TbNi8Si3 (C2/c)

The starting structure is Materials Project mp-1190542.

Method
VASP relaxed the atoms and the lattice in PBE, with PBE PAW potentials (Si, Ni_pv, Tb_3), a 520 eV cutoff, Gaussian smearing of 0.1 eV and 5×5×4 k-points along the computed cell's own vectors. The spins are collinear and spin–orbit coupling is left out, so no moment has an orbital part. An atom's moment is the part within a sphere round it, so the atoms' moments needn't add up to the cell's.

Computing times, on virtual CPUs of a shared server
Method | k-points | Work | Runs | Total CPU time
PBE (VASP) | 5×5×4 | 1 cell of 24 atoms, relaxed | 2 | 4.4 h
A total includes any relaxation, mostly from another method's geometry, and further runs for band edges, spin states, other properties or references, whose cells and meshes can differ.

The 4f electrons of Tb are frozen in the core, as in Tb³⁺, so no computed moment includes theirs. By Hund's rules the free ion has 9 μB, from spin and orbit together, and a crystal's field can lower that. The PBE formation energy is against the pure elements, each relaxed by the same method, and has no fitted corrections. In a test on known compounds, such values lay typically 0.05 eV per atom from measured enthalpies, and over 0.18 in one case of ten. It doesn't show whether the crystal is stable against other compounds.

Results
Property | Method and value
Net spin moment of the 24-atom cell, without the 4f electrons of Tb | PBE gives 0.00 μB
Formation energy | PBE gives −0.575 eV/atom
Volume | PBE gives 12.27 Å³ per atom

In PBE the state given has no atom with a moment of 0.1 μB or more, and no gap or one of under 0.1 eV. Its spins started with sizes of 1.5 μB on Ni. The crystal was relaxed from a start with parallel spins. No antiparallel start was tried, and one might keep its moments. The relaxation kept the symmetry of the atoms and their starting spins. Any distortions of under 0.02 Å were then averaged out.

Structure
The crystal is monoclinic, C2/c (No. 15), with a = 6.302 Å, b = 13.641 Å, c = 7.476 Å, β = 113.6°. These and the sites are of the conventional cell, and the computed one has 24 atoms.

Element | Site | Position | Spin moment in PBE, without the 4f electrons of Tb (μB)
Si | 8f | 0.2691, 0.4541, 0.1754 | 0.00
Si | 4d | 1/4, 3/4, 0 | 0.00
Ni | 8f | 0.4697, 0.3317, 0.0789 | 0.00
Ni | 8f | 0.1417, 0.2908, 0.1710 | 0.00
Ni | 8f | 0.1345, 0.4258, 0.4315 | 0.00
Ni | 4e | 0, 0.1225, 1/4 | 0.00
Ni | 4a | 0, 0, 0 | 0.00
Tb | 4e | 0, 0.6320, 1/4 | 0.00